Relaxed structures: V3Co

In V3Co, one Co atom in 8 was replaced by Zn, Ru or Rh. All runs used one cell of 32 atoms, in which the atoms and the lattice relaxed.

Zn substituting for Co in V3Co (Pm-3n), 1 in 8, relaxed in r2SCAN:
{"group": "Im-3", "cell": {"a": 9.26}, "sites": [["Co", "6b", 0, 0, 0.5], ["Co", "8c", 0.25, 0.25, 0.25], ["V", "24g", 0, 0.2506, 0.3753], ["V", "24g", 0, 0.2539, 0.1266], ["Zn", "2a", 0, 0, 0]]}

Zn substituting for Co in V3Co (Pm-3n), 1 in 8, relaxed in PBEsol:
{"group": "Im-3", "cell": {"a": 9.208}, "sites": [["Co", "6b", 0, 0, 0.5], ["Co", "8c", 0.25, 0.25, 0.25], ["V", "24g", 0, 0.2507, 0.3753], ["V", "24g", 0, 0.2539, 0.1266], ["Zn", "2a", 0, 0, 0]]}

Zn substituting for Co in V3Co (Pm-3n), 1 in 8, relaxed in HSE06:
{"group": "Im-3", "cell": {"a": 9.208}, "sites": [["Co", "6b", 0, 0, 0.5], ["Co", "8c", 0.25, 0.25, 0.25], ["V", "24g", 0, 0.2507, 0.3753], ["V", "24g", 0, 0.2548, 0.1264], ["Zn", "2a", 0, 0, 0]]}

Ru substituting for Co in V3Co (Pm-3n), 1 in 8, relaxed in r2SCAN:
{"group": "Im-3", "cell": {"a": 9.267}, "sites": [["Co", "6b", 0, 0, 0.5], ["Co", "8c", 0.25, 0.25, 0.25], ["Ru", "2a", 0, 0, 0], ["V", "24g", 0, 0.2502, 0.3753], ["V", "24g", 0, 0.2529, 0.1261]]}

Ru substituting for Co in V3Co (Pm-3n), 1 in 8, relaxed in PBEsol:
{"group": "Im-3", "cell": {"a": 9.215}, "sites": [["Co", "6b", 0, 0, 0.5], ["Co", "8c", 0.25, 0.25, 0.25], ["Ru", "2a", 0, 0, 0], ["V", "24g", 0, 0.2502, 0.3753], ["V", "24g", 0, 0.2529, 0.1261]]}

Ru substituting for Co in V3Co (Pm-3n), 1 in 8, relaxed in HSE06:
{"group": "Im-3", "cell": {"a": 9.21}, "sites": [["Co", "6b", 0, 0, 0.5], ["Co", "8c", 0.25, 0.25, 0.25], ["Ru", "2a", 0, 0, 0], ["V", "24g", 0, 0.2503, 0.3752], ["V", "24g", 0, 0.253, 0.126]]}

Rh substituting for Co in V3Co (Pm-3n), 1 in 8, relaxed in r2SCAN:
{"group": "Im-3", "cell": {"a": 9.267}, "sites": [["Co", "6b", 0, 0, 0.5], ["Co", "8c", 0.25, 0.25, 0.25], ["Rh", "2a", 0, 0, 0], ["V", "24g", 0, 0.25, 0.375], ["V", "24g", 0, 0.254, 0.1259]]}

Rh substituting for Co in V3Co (Pm-3n), 1 in 8, relaxed in PBEsol:
{"group": "Im-3", "cell": {"a": 9.215}, "sites": [["Co", "6b", 0, 0, 0.5], ["Co", "8c", 0.25, 0.25, 0.25], ["Rh", "2a", 0, 0, 0], ["V", "24g", 0, 0.25, 0.375], ["V", "24g", 0, 0.2539, 0.126]]}

Rh substituting for Co in V3Co (Pm-3n), 1 in 8, relaxed in HSE06:
{"group": "Im-3", "cell": {"a": 9.21}, "sites": [["Co", "6b", 0, 0, 0.5], ["Co", "8c", 0.25, 0.25, 0.25], ["Rh", "2a", 0, 0, 0], ["V", "24g", 0, 0.2502, 0.3748], ["V", "24g", 0, 0.2541, 0.1258]]}
